Relaxed structures: PdNi2Sn4

Films of PdNi2Sn4 were cut with (0001) or (10-11) faces. Each has the bulk's composition, and bare surfaces. Indices refer to the conventional cell of the ordered crystal (R-3m). The in-plane lattice was held at the bulk's, and all atoms relaxed.

The (0001) surface of PdNi2Sn4 (R-3m), 8.9 Å film, relaxed in r2SCAN:
7
Lattice="4.153 0 0 -2.0765 3.5966 0 0 0 20.0837" pbc="T T F"
Sn 0 0 6.579
Ni 2.076 1.199 7.435
Sn 0 2.398 8.651
Pd 2.076 1.199 10.042
Sn 0 0 11.432
Ni 2.076 1.199 12.649
Sn 0 2.398 13.504

The (0001) surface of PdNi2Sn4 (R-3m), 8.9 Å film, relaxed in PBEsol:
7
Lattice="4.1328 0 0 -2.0664 3.5791 0 0 0 20.0837" pbc="T T F"
Sn 0 0 6.592
Ni 2.066 1.193 7.452
Sn 0 2.386 8.681
Pd 2.066 1.193 10.042
Sn 0 0 11.403
Ni 2.066 1.193 12.631
Sn 0 2.386 13.492

The (10-11) surface of PdNi2Sn4 (R-3m), 10.6 Å film, relaxed in r2SCAN:
21
Lattice="4.153 0 0 -2.0765 9.0163 0 0 0 22.8209" pbc="T T F"
Sn 2.076 7.268 6.819
Sn 0 3.295 6.907
Ni 0 5.917 7.599
Pd 0 8.53 8.047
Ni 2.076 2.17 8.195
Sn 2.076 4.759 8.522
Sn 0 0.869 9.169
Sn 0 6.792 10.098
Sn 2.076 2.75 10.682
Ni 2.076 5.409 11.09
Pd 2.076 8.059 11.41
Ni 0 1.693 11.731
Sn 0 4.352 12.139
Sn 2.076 0.31 12.723
Sn 2.076 6.233 13.652
Sn 0 2.343 14.298
Ni 0 4.932 14.626
Pd 0 7.588 14.774
Ni 2.076 1.185 15.222
Sn 2.076 3.807 15.914
Sn 2.076 8.851 16.002

The (10-11) surface of PdNi2Sn4 (R-3m), 10.6 Å film, relaxed in PBEsol:
21
Lattice="4.1328 0 0 -2.0664 8.9672 0 0 0 22.8209" pbc="T T F"
Sn 2.066 7.22 6.84
Sn 0 3.247 6.945
Ni 0 5.872 7.597
Pd 0 8.49 8.017
Ni 2.066 2.142 8.209
Sn 2.066 4.726 8.55
Sn 0 0.822 9.192
Sn 0 6.784 10.086
Sn 2.066 2.727 10.692
Ni 2.066 5.394 11.088
Pd 2.066 8.015 11.41
Ni 0 1.669 11.733
Sn 0 4.336 12.129
Sn 2.066 0.28 12.735
Sn 2.066 6.241 13.629
Sn 0 2.337 14.271
Ni 0 4.921 14.612
Pd 0 7.541 14.803
Ni 2.066 1.192 15.224
Sn 2.066 3.816 15.876
Sn 2.066 8.81 15.981
